Relaxed structures: ZrGe

Films of ZrGe with (010) faces were cut to different thicknesses. Each has the bulk's composition, and bare surfaces. The in-plane lattice was held at the bulk's, and all atoms relaxed.

The (010) surface of ZrGe (Cmcm), 5.0 Å film, relaxed in r2SCAN:
4
Lattice="3.8672 0 0 0 3.8286 0 0 0 15.8778" pbc="T T F"
Ge 2.9 0 6.736
Zr 0.967 1.914 6.765
Ge 0.967 0 9.142
Zr 2.9 1.914 9.113

The (010) surface of ZrGe (Cmcm), 5.0 Å film, relaxed in PBEsol:
4
Lattice="3.8419 0 0 0 3.785 0 0 0 15.8778" pbc="T T F"
Ge 2.881 0 6.758
Zr 0.96 1.893 6.777
Ge 0.96 0 9.119
Zr 2.881 1.893 9.101

The (010) surface of ZrGe (Cmcm), 10.1 Å film, relaxed in r2SCAN:
8
Lattice="3.8672 0 0 0 3.8286 0 0 0 20.9097" pbc="T T F"
Ge 2.9 0 6.6
Zr 0.967 1.914 6.703
Ge 0.967 0 8.846
Zr 2.9 1.914 9.274
Zr 0.967 0 11.635
Ge 2.9 1.914 12.064
Zr 2.9 0 14.207
Ge 0.967 1.914 14.309

The (010) surface of ZrGe (Cmcm), 10.1 Å film, relaxed in PBEsol:
8
Lattice="3.8419 0 0 0 3.785 0 0 0 20.9097" pbc="T T F"
Ge 2.881 0 6.661
Zr 0.96 1.893 6.733
Ge 0.96 0 8.843
Zr 2.881 1.893 9.305
Zr 0.96 0 11.605
Ge 2.881 1.893 12.066
Zr 2.881 0 14.176
Ge 0.96 1.893 14.248

The (010) surface of ZrGe (Cmcm), 15.1 Å film, relaxed in r2SCAN:
12
Lattice="3.8672 0 0 0 3.8286 0 0 0 25.9415" pbc="T T F"
Ge 2.9 0 6.557
Zr 0.967 1.914 6.672
Ge 0.967 0 8.8
Zr 2.9 1.914 9.271
Zr 0.967 0 11.563
Ge 2.9 1.914 12.029
Ge 0.967 1.914 13.912
Zr 2.9 0 14.378
Zr 0.967 1.914 16.67
Ge 2.9 0 17.142
Zr 2.9 1.914 19.269
Ge 0.967 0 19.384

The (010) surface of ZrGe (Cmcm), 15.1 Å film, relaxed in PBEsol:
12
Lattice="3.8419 0 0 0 3.785 0 0 0 25.9415" pbc="T T F"
Ge 2.881 0 6.639
Zr 0.96 1.893 6.725
Ge 0.96 0 8.821
Zr 2.881 1.893 9.316
Zr 0.96 0 11.558
Ge 2.881 1.893 12.054
Ge 0.96 1.893 13.888
Zr 2.881 0 14.383
Zr 0.96 1.893 16.625
Ge 2.881 0 17.121
Zr 2.881 1.893 19.217
Ge 0.96 0 19.303

The (010) surface of ZrGe (Cmcm), 20.1 Å film, relaxed in r2SCAN:
16
Lattice="3.8672 0 0 0 3.8286 0 0 0 30.9733" pbc="T T F"
Ge 2.9 0 6.535
Zr 0.967 1.914 6.648
Ge 0.967 0 8.77
Zr 2.9 1.914 9.263
Zr 0.967 0 11.533
Ge 2.9 1.914 12.017
Ge 0.967 1.914 13.852
Zr 2.9 0 14.382
Zr 0.967 1.914 16.591
Ge 2.9 0 17.121
Ge 0.967 0 18.956
Zr 2.9 1.914 19.44
Zr 0.967 0 21.71
Ge 2.9 1.914 22.203
Zr 2.9 0 24.325
Ge 0.967 1.914 24.439

The (010) surface of ZrGe (Cmcm), 20.1 Å film, relaxed in PBEsol:
16
Lattice="3.8419 0 0 0 3.785 0 0 0 30.9733" pbc="T T F"
Ge 2.881 0 6.635
Zr 0.96 1.893 6.719
Ge 0.96 0 8.81
Zr 2.881 1.893 9.326
Zr 0.96 0 11.551
Ge 2.881 1.893 12.058
Ge 0.96 1.893 13.852
Zr 2.881 0 14.401
Zr 0.96 1.893 16.573
Ge 2.881 0 17.121
Ge 0.96 0 18.916
Zr 2.881 1.893 19.423
Zr 0.96 0 21.648
Ge 2.881 1.893 22.163
Zr 2.881 0 24.254
Ge 0.96 1.893 24.338
